Relaxed structures: Ba4Ru3O10

In Ba4Ru3O10, one O atom in 20 (site 1 of 4) was replaced by N, P or Cl. All runs used one cell of 34 atoms, in which the atoms and the lattice relaxed.

Ba4Ru3O10 (Cmce), spin-polarized, relaxed in PBEsol (doubtful):
{"group": "Cmce", "cell": {"a": 5.693, "b": 13.191, "c": 12.958}, "sites": [["Ba", "8f", 0, 0.0378, 0.3616], ["Ba", "8f", 0, 0.2394, 0.1125], ["O", "8e", 0.25, 0.1216, 0.75], ["O", "8f", 0, 0.0364, 0.1523], ["O", "8f", 0, 0.2297, 0.3514], ["O", "16g", 0.2286, 0.111, 0.9661], ["Ru", "4a", 0, 0, 0], ["Ru", "8f", 0, 0.1235, 0.8495]]}

N substituting for O (site 1 of 4) in Ba4Ru3O10 (Cmce), 1 in 20, spin-polarized, relaxed in r2SCAN:
34
Lattice="5.7803 0 0.0551 2.8902 6.6819 0.0276 0.126 0 12.9905" pbc="T T T"
O 4.146 5.26 0.487
O 7.296 5.289 0.552
Ba 5.665 3.225 1.456
Ba 2.811 0.547 1.815
O 2.898 3.073 1.896
O 5.709 0.477 1.997
Ru 2.792 5.027 2.079
O 4.367 5.027 3.289
N 7.257 4.996 3.317
Ru 5.941 5.027 4.499
O 3.025 0.477 4.581
O 5.835 3.073 4.682
Ba 5.922 0.547 4.763
Ba 3.068 3.225 5.122
O 4.587 5.26 6.091
O 7.218 5.289 6.081
Ru 3.011 0.025 6.551
O 1.657 1.452 6.957
O 4.359 1.493 6.988
Ba 5.881 3.464 7.954
Ba 2.987 6.174 8.31
Ru 2.995 1.618 8.447
O 2.971 3.534 8.408
O 5.875 6.19 8.542
O 1.54 1.587 9.757
O 4.43 1.61 9.784
O 2.985 6.19 11.026
Ru 5.865 1.618 11.121
O 5.889 3.534 11.161
Ba 5.873 6.174 11.259
Ba 2.979 3.464 11.615
O 1.422 1.452 12.556
O 4.501 1.493 12.581
Ru 5.849 0.025 13.017

N substituting for O (site 1 of 4) in Ba4Ru3O10 (Cmce), 1 in 20, spin-polarized, relaxed in PBEsol (doubtful):
34
Lattice="5.6909 0 0.0397 2.8455 6.6432 0.0199 0.0904 0 12.8887" pbc="T T T"
O 4.101 5.239 0.47
O 7.182 5.245 0.524
Ba 5.599 3.2 1.394
Ba 2.784 0.54 1.788
O 2.846 3.046 1.816
O 5.639 0.461 1.979
Ru 2.757 4.985 2.044
O 4.291 4.938 3.252
N 7.136 4.946 3.272
O 2.942 0.461 4.525
Ru 5.825 4.985 4.46
Ba 5.797 0.54 4.716
O 5.735 3.046 4.688
Ba 2.983 3.2 5.11
O 4.481 5.239 6.034
O 7.091 5.245 6.02
Ru 2.941 0.027 6.503
O 1.629 1.493 6.886
O 4.249 1.501 6.909
Ba 5.773 3.465 7.875
Ba 2.928 6.12 8.24
O 2.917 3.549 8.324
Ru 2.925 1.615 8.395
O 5.776 6.126 8.483
O 1.491 1.585 9.676
O 4.336 1.596 9.696
O 2.896 6.126 10.909
Ru 5.747 1.615 10.998
O 5.755 3.549 11.068
Ba 5.744 6.12 11.152
Ba 2.899 3.465 11.517
O 1.352 1.493 12.467
O 4.423 1.501 12.483
Ru 5.731 0.027 12.89

P substituting for O (site 1 of 4) in Ba4Ru3O10 (Cmce), 1 in 20, spin-polarized, relaxed in r2SCAN:
34
Lattice="5.887 0 -0.0184 2.9435 6.6599 -0.0092 -0.0424 0 13.3928" pbc="T T T"
O 7.598 5.235 0.341
O 4.376 5.366 0.378
Ba 5.831 3.202 0.938
O 3.262 3.076 1.518
O 5.875 0.433 1.828
Ba 2.928 0.55 1.788
Ru 2.998 4.94 1.967
P 7.348 4.68 3.325
O 4.405 5.196 3.334
Ru 5.812 4.94 4.702
O 2.934 0.433 4.841
Ba 5.882 0.55 4.88
O 5.547 3.076 5.151
Ba 2.978 3.202 5.731
O 7.099 5.235 6.309
O 4.433 5.366 6.291
Ru 2.885 0.03 6.819
O 4.308 1.408 7.296
O 1.518 1.481 7.257
Ba 5.848 3.454 8.203
O 2.931 3.53 8.589
Ba 2.91 6.194 8.568
Ru 2.909 1.603 8.717
O 5.825 6.184 8.793
O 4.383 1.632 10.031
O 1.44 1.682 10.04
Ru 5.857 1.603 11.345
O 2.942 6.184 11.269
O 5.835 3.53 11.472
Ba 5.857 6.194 11.494
Ba 2.919 3.454 11.858
O 4.459 1.408 12.766
O 1.362 1.481 12.823
Ru -0.005 0.03 13.261

P substituting for O (site 1 of 4) in Ba4Ru3O10 (Cmce), 1 in 20, spin-polarized, relaxed in PBEsol (doubtful):
34
Lattice="5.8004 0 -0.05 2.9002 6.6437 -0.025 -0.1142 0 13.2393" pbc="T T T"
O 7.505 5.261 0.308
O 4.354 5.347 0.36
Ba 5.78 3.209 0.886
O 3.132 3.064 1.36
Ba 2.921 0.59 1.711
O 5.853 0.424 1.816
Ru 2.977 4.917 1.925
P 7.222 4.696 3.247
O 4.322 4.835 3.272
Ru 5.666 4.917 4.62
O 2.791 0.424 4.729
Ba 5.723 0.59 4.834
O 5.512 3.064 5.185
Ba 2.864 3.209 5.659
O 4.29 5.347 6.185
O 6.94 5.261 6.187
Ru 2.77 0.034 6.711
O 4.177 1.412 7.16
O 1.426 1.467 7.151
Ba 5.702 3.451 8.049
O 2.827 3.558 8.406
Ba 2.802 6.168 8.468
Ru 2.805 1.616 8.608
O 5.677 6.163 8.658
O 1.365 1.727 9.917
O 4.265 1.683 9.892
O 2.852 6.163 11.126
Ru 5.724 1.616 11.176
Ba 5.728 6.168 11.316
O 5.703 3.558 11.378
Ba 2.828 3.451 11.735
O 4.353 1.412 12.624
O 1.303 1.467 12.683
Ru -0.041 0.034 13.123

Cl substituting for O (site 1 of 4) in Ba4Ru3O10 (Cmce), 1 in 20, spin-polarized, relaxed in r2SCAN:
34
Lattice="5.8702 0 -0.0529 2.9351 6.6728 -0.0265 -0.1211 0 13.4002" pbc="T T T"
O 7.57 5.237 0.346
O 4.478 5.363 0.359
Ba 5.874 3.168 0.919
O 3.239 3.135 1.509
Ba 2.974 0.559 1.811
Ru 3.141 5.032 1.801
O 5.884 0.474 1.891
Cl 7.308 4.414 3.284
O 4.372 5.132 3.31
O 2.861 0.474 4.73
Ba 5.77 0.559 4.81
Ru 5.604 5.032 4.82
O 5.506 3.135 5.112
Ba 2.871 3.168 5.702
O 7.045 5.237 6.222
O 4.267 5.363 6.262
Ru 2.803 0.014 6.736
O 4.211 1.387 7.264
O 1.457 1.456 7.258
Ba 5.763 3.463 8.172
O 2.867 3.568 8.561
Ba 2.83 6.211 8.559
Ru 2.835 1.637 8.714
O 5.729 6.224 8.706
O 4.312 1.645 10.01
O 1.377 1.718 10.037
Ru 5.789 1.637 11.307
O 2.894 6.224 11.315
O 5.757 3.568 11.46
Ba 5.794 6.211 11.462
Ba 2.86 3.463 11.849
O 4.413 1.387 12.757
O 1.297 1.456 12.816
Ru -0.05 0.014 13.338

Cl substituting for O (site 1 of 4) in Ba4Ru3O10 (Cmce), 1 in 20, spin-polarized, relaxed in PBEsol (doubtful):
34
Lattice="5.7454 0 -0.0576 2.8727 6.6683 -0.0288 -0.1303 0 13.2784" pbc="T T T"
O 4.36 5.359 0.343
O 7.453 5.255 0.365
Ba 5.755 3.178 0.862
O 3.14 3.099 1.436
Ba 2.925 0.611 1.764
Ru 3.081 5.011 1.836
O 5.775 0.481 1.859
Cl 7.149 4.316 3.248
O 4.276 4.984 3.276
O 2.778 0.481 4.694
Ru 5.472 5.011 4.717
Ba 5.628 0.611 4.789
O 5.413 3.099 5.116
Ba 2.798 3.178 5.69
O 6.845 5.255 6.13
O 4.193 5.359 6.21
Ru 2.73 0.039 6.69
O 4.135 1.39 7.186
O 1.391 1.454 7.181
Ba 5.628 3.465 8.076
O 2.778 3.587 8.439
Ba 2.76 6.194 8.493
Ru 2.766 1.633 8.635
O 5.614 6.208 8.641
O 4.211 1.709 9.916
O 1.339 1.756 9.944
Ru 5.657 1.633 11.196
O 2.808 6.208 11.19
Ba 5.662 6.194 11.338
O 5.645 3.587 11.392
Ba 2.794 3.465 11.755
O 4.287 1.39 12.646
O 1.286 1.454 12.708
Ru -0.052 0.039 13.199
